Relaxed structures: Ni8B3C

Biaxial strain was applied to Ni8B3C in the (110) plane. Positive strain is tensile. The atoms and the rest of the lattice relaxed, so that the only stress is the imposed one.

Ni8B3C (P422), relaxed in HISS:
{"group": "P422", "cell": {"a": 4.831, "c": 4.282}, "sites": [["B", "1b", 0, 0, 0.5], ["B", "1c", 0.5, 0.5, 0], ["B", "1d", 0.5, 0.5, 0.5], ["C", "1a", 0, 0, 0], ["Ni", "8p", 0.1714, 0.3237, 0.2478]]}

Ni8B3C (P422), -1.2% biaxial strain in the (110) plane, relaxed in r2SCAN:
{"group": "C222", "cell": {"a": 6.829, "b": 6.984, "c": 4.219}, "sites": [["B", "2b", 0, 0.5, 0], ["B", "2c", 0, 0.5, 0.5], ["B", "2d", 0, 0, 0.5], ["C", "2a", 0, 0, 0], ["Ni", "8l", 0.079, 0.2491, 0.751], ["Ni", "8l", 0.2472, 0.0799, 0.2482]]}

Ni8B3C (P422), -1.2% biaxial strain in the (110) plane, relaxed in PBEsol:
{"group": "C222", "cell": {"a": 6.816, "b": 6.969, "c": 4.207}, "sites": [["B", "2b", 0, 0.5, 0], ["B", "2c", 0, 0.5, 0.5], ["B", "2d", 0, 0, 0.5], ["C", "2a", 0, 0, 0], ["Ni", "8l", 0.0792, 0.2485, 0.7513], ["Ni", "8l", 0.2471, 0.0801, 0.2479]]}

Ni8B3C (P422), -1.2% biaxial strain in the (110) plane, relaxed in HSE06:
{"group": "C222", "cell": {"a": 6.787, "b": 6.942, "c": 4.252}, "sites": [["B", "2b", 0, 0.5, 0], ["B", "2c", 0, 0.5, 0.5], ["B", "2d", 0, 0, 0.5], ["C", "2a", 0, 0, 0], ["Ni", "8l", 0.077, 0.2494, 0.7514], ["Ni", "8l", 0.2463, 0.078, 0.2476]]}

Ni8B3C (P422), -1.2% biaxial strain in the (110) plane, relaxed in HISS:
{"group": "C222", "cell": {"a": 6.749, "b": 6.903, "c": 4.231}, "sites": [["B", "2b", 0, 0.5, 0], ["B", "2c", 0, 0.5, 0.5], ["B", "2d", 0, 0, 0.5], ["C", "2a", 0, 0, 0], ["Ni", "8l", 0.0767, 0.2494, 0.7515], ["Ni", "8l", 0.2461, 0.0777, 0.2475]]}

Ni8B3C (P422), +1.2% biaxial strain in the (110) plane, relaxed in r2SCAN:
{"group": "C222", "cell": {"a": 6.846, "b": 6.995, "c": 4.321}, "sites": [["B", "2a", 0, 0, 0], ["B", "2b", 0, 0.5, 0], ["B", "2c", 0, 0.5, 0.5], ["C", "2d", 0, 0, 0.5], ["Ni", "8l", 0.0769, 0.249, 0.2511], ["Ni", "8l", 0.2469, 0.0778, 0.748]]}

Ni8B3C (P422), +1.2% biaxial strain in the (110) plane, relaxed in PBEsol:
{"group": "C222", "cell": {"a": 6.834, "b": 6.982, "c": 4.31}, "sites": [["B", "2a", 0, 0, 0], ["B", "2b", 0, 0.5, 0], ["B", "2c", 0, 0.5, 0.5], ["C", "2d", 0, 0, 0.5], ["Ni", "8l", 0.0772, 0.2484, 0.2515], ["Ni", "8l", 0.2468, 0.078, 0.7476]]}

Ni8B3C (P422), +1.2% biaxial strain in the (110) plane, relaxed in HSE06:
{"group": "C222", "cell": {"a": 6.801, "b": 6.952, "c": 4.355}, "sites": [["B", "2a", 0, 0, 0], ["B", "2b", 0, 0.5, 0], ["B", "2c", 0, 0.5, 0.5], ["C", "2d", 0, 0, 0.5], ["Ni", "8l", 0.0748, 0.2495, 0.2516], ["Ni", "8l", 0.2457, 0.0756, 0.7472]]}

Ni8B3C (P422), +1.2% biaxial strain in the (110) plane, relaxed in HISS:
{"group": "C222", "cell": {"a": 6.765, "b": 6.913, "c": 4.334}, "sites": [["B", "2a", 0, 0, 0], ["B", "2b", 0, 0.5, 0], ["B", "2c", 0, 0.5, 0.5], ["C", "2d", 0, 0, 0.5], ["Ni", "8l", 0.0745, 0.2496, 0.2517], ["Ni", "8l", 0.2454, 0.0753, 0.7471]]}

Ni8B3C (P422), +2.4% biaxial strain in the (110) plane, relaxed in r2SCAN:
{"group": "C222", "cell": {"a": 6.784, "b": 7.078, "c": 4.372}, "sites": [["B", "2a", 0, 0, 0], ["B", "2b", 0, 0.5, 0], ["B", "2c", 0, 0.5, 0.5], ["C", "2d", 0, 0, 0.5], ["Ni", "8l", 0.0754, 0.2503, 0.2507], ["Ni", "8l", 0.2457, 0.0769, 0.7473]]}

Ni8B3C (P422), +2.4% biaxial strain in the (110) plane, relaxed in PBEsol:
{"group": "C222", "cell": {"a": 6.773, "b": 7.065, "c": 4.361}, "sites": [["B", "2a", 0, 0, 0], ["B", "2b", 0, 0.5, 0], ["B", "2c", 0, 0.5, 0.5], ["C", "2d", 0, 0, 0.5], ["Ni", "8l", 0.0757, 0.2493, 0.2512], ["Ni", "8l", 0.2459, 0.0772, 0.747]]}

Ni8B3C (P422), +2.4% biaxial strain in the (110) plane, relaxed in HSE06:
{"group": "C222", "cell": {"a": 6.74, "b": 7.034, "c": 4.407}, "sites": [["B", "2a", 0, 0, 0], ["B", "2b", 0, 0.5, 0], ["B", "2c", 0, 0.5, 0.5], ["C", "2d", 0, 0, 0.5], ["Ni", "8l", 0.0732, 0.2518, 0.2511], ["Ni", "8l", 0.2436, 0.0746, 0.7464]]}

Ni8B3C (P422), +2.4% biaxial strain in the (110) plane, relaxed in HISS:
{"group": "C222", "cell": {"a": 6.704, "b": 6.995, "c": 4.385}, "sites": [["B", "2a", 0, 0, 0], ["B", "2b", 0, 0.5, 0], ["B", "2c", 0, 0.5, 0.5], ["C", "2d", 0, 0, 0.5], ["Ni", "8l", 0.073, 0.2523, 0.2512], ["Ni", "8l", 0.243, 0.0743, 0.7461]]}

Ni8B3C (P422), +2.4% biaxial strain in the (110) plane, other dimensions held, relaxed in r2SCAN:
{"group": "C222", "cell": {"a": 6.912, "b": 7.078, "c": 4.372}, "sites": [["B", "2a", 0, 0, 0], ["B", "2b", 0, 0.5, 0], ["B", "2c", 0, 0.5, 0.5], ["C", "2d", 0, 0, 0.5], ["Ni", "8l", 0.0758, 0.2494, 0.2511], ["Ni", "8l", 0.2463, 0.0766, 0.7478]]}

Ni8B3C (P422), +2.4% biaxial strain in the (110) plane, other dimensions held, relaxed in PBEsol:
{"group": "C222", "cell": {"a": 6.899, "b": 7.065, "c": 4.361}, "sites": [["B", "2a", 0, 0, 0], ["B", "2b", 0, 0.5, 0], ["B", "2c", 0, 0.5, 0.5], ["C", "2d", 0, 0, 0.5], ["Ni", "8l", 0.0761, 0.2485, 0.2515], ["Ni", "8l", 0.2463, 0.0769, 0.7474]]}

Ni8B3C (P422), +2.4% biaxial strain in the (110) plane, other dimensions held, relaxed in HSE06:
{"group": "C222", "cell": {"a": 6.869, "b": 7.034, "c": 4.407}, "sites": [["B", "2a", 0, 0, 0], ["B", "2b", 0, 0.5, 0], ["B", "2c", 0, 0.5, 0.5], ["C", "2d", 0, 0, 0.5], ["Ni", "8l", 0.0734, 0.2505, 0.2515], ["Ni", "8l", 0.2444, 0.0741, 0.7469]]}

Ni8B3C (P422), +2.4% biaxial strain in the (110) plane, other dimensions held, relaxed in HISS:
{"group": "C222", "cell": {"a": 6.831, "b": 6.995, "c": 4.385}, "sites": [["B", "2a", 0, 0, 0], ["B", "2b", 0, 0.5, 0], ["B", "2c", 0, 0.5, 0.5], ["C", "2d", 0, 0, 0.5], ["Ni", "8l", 0.0731, 0.2508, 0.2516], ["Ni", "8l", 0.2439, 0.0738, 0.7467]]}
